Computed properties of Ca2Mn3As2O2 (I-4m2)

This crystal was derived from Ba2Mn3As2O2 (I4/mmm) by replacing Ba by Ca.

How was it computed?
Structure relaxed by r2SCAN in a DFT program. Relaxed separately: the hybrid HSE06 and PBEsol.

Computing times, on virtual CPUs of a shared AMD EPYC server
Method | k-points | One run
r2SCAN | 8×8×8 | 3.5 min on 1 CPU
PBEsol | 8×8×8 | 98 s on 1 CPU
r2SCAN (second run) | 8×8×8 | 5.7 min on 2 CPUs
HSE06 | 8×8×8 | 1.7 min on 16 CPUs
HISS | 8×8×8 | 1.9 min on 16 CPUs
PBEsol+DMFT (w2dynamics) | 10×10×10 | not given
One run is the wall time to compute the 9-atom cell from scratch, at fixed geometry with those k-points, plus any analysis of its bands, orbitals and charges, which differs between methods. DMFT's k-points and times are for primitive cells, which can have fewer atoms, and one run covers its bands and all the iterations of its loop.

The relaxed crystal lies within 0.1 Å of the higher symmetry I4/mmm. In a test of crystals so near a higher symmetry, about one in twenty had stopped over 1 meV per atom short of its minimum. r2SCAN tends to overstate a metal's moments. The formation energy's elemental references include antiferromagnetic fcc Mn. HSE06 tends to make a metal's bands too wide and its moments too large, so a GGA is often nearer to measurement. Bulk Ca2Mn3As2O2 was computed with one antiparallel order, which can lower its symmetry. At its relaxed geometry under PBEsol, the parallel order ends about 30 meV per magnetic atom higher, and no other order was tried. That test may not hold for r2SCAN, which finds much larger moments.

Where are the atoms?
Tetragonal, I-4m2 (No. 119), with a = 4.017 Å, c = 17.987 Å
O 4f (1/2, 0, 0.0004)
Mn 2a (0, 0, 0), 2d (1/2, 0, 1/4), 2c (0, 1/2, 1/4)
As 4e (0, 0, 0.1645)
Ca 4e (0, 0, 0.4147)

What does the calculation predict?
Formation energy (eV/atom): r2SCAN gives −1.667, HSE06 gives −1.566, PBEsol gives −1.353
Spin moment per atom (μB): r2SCAN gives 0.50, HSE06 gives 0.53, PBEsol gives 0.42
Volume per atom (Å³): r2SCAN gives 16.13, HSE06 gives 16.95, PBEsol gives 14.63
Bulk modulus (GPa): PBEsol gives 71

It has no band gap in r2SCAN, and the states at the Fermi level are mainly Mn d. It has none in HSE06 either. The machine-learned potential MACE-MPA-0 has no result, as it relaxes the crystal to another structure. Dynamical mean-field theory (PBEsol+DMFT in w2dynamics; U = 6.8 eV and J = 0.76 eV on Mn d; a static U of 2 eV on As p and 8 eV on O p) describes the paramagnet at 600 K. Such results depend on U and J, and some true Mott insulators stay metals. The paramagnet is a bad metal, in which d electrons of Mn scatter too strongly to form quasiparticles, so it has no mass enhancement. It has unscreened d moments of up to 4.5 μB.

What is known of its stability?
At 0 K, r2SCAN finds no imaginary vibration at the zone centre.